Trigonal Y2Hf3N4 from first principles

This crystal was derived from Sc2Hf3N4 (P-3m1) by replacing Sc by Y.

The geometry is from r2SCAN (500 eV cutoff) under symmetry constraints. Values from the machine-learned potential PET-OMat-S follow a separate relaxation.

Computing times, on virtual CPUs of a shared AMD EPYC server
Method | k-points | One run
r2SCAN | 11×11×2 | 36 s on 1 CPU
r2SCAN+SOC | 11×11×2 | 61 s on 2 CPUs
HSEsol | 10×10×2 | 1.8 min on 4 CPUs
HSE06 | 10×10×2 | 46 s on 4 CPUs
PET-OMat-S | n/a | under 1 s on 1 CPU
One run is the wall time to compute the 9-atom cell from scratch, at fixed geometry with those k-points, plus any analysis of its bands, orbitals and charges, which differs between methods.

The density of states is a broadened average over interpolated bands, and can be 20% or more from the value at the Fermi level itself.

Method | Formation energy (eV/atom) | Volume per atom (Å³) | Bulk modulus (GPa) | Density of states at E_F (states/eV per atom)
r2SCAN | −1.774 | 14.11 | n/a | 0.26
PET-OMat-S | −1.647 | 14.17 | 178 | n/a

It has no band gap in r2SCAN, and the states at the Fermi level are mainly Hf d. It has none in HSEsol or HSE06 either.

At 0 K, PET-OMat-S finds no imaginary vibration at the zone centre.

The crystal is trigonal (P-3m1). Its primitive cell in fractional coordinates:
a, b, c = 3.298, 3.298, 13.48 Å; α, β, γ = 90°, 90°, 120°
N 0 0 0.3143
N 0 0 0.6857
N 0.3333 0.6667 0.9098
N 0.6667 0.3333 0.0902
Y 0.3333 0.6667 0.2053
Y 0.6667 0.3333 0.7947
Hf 0 0 0
Hf 0.3333 0.6667 0.5967
Hf 0.6667 0.3333 0.4033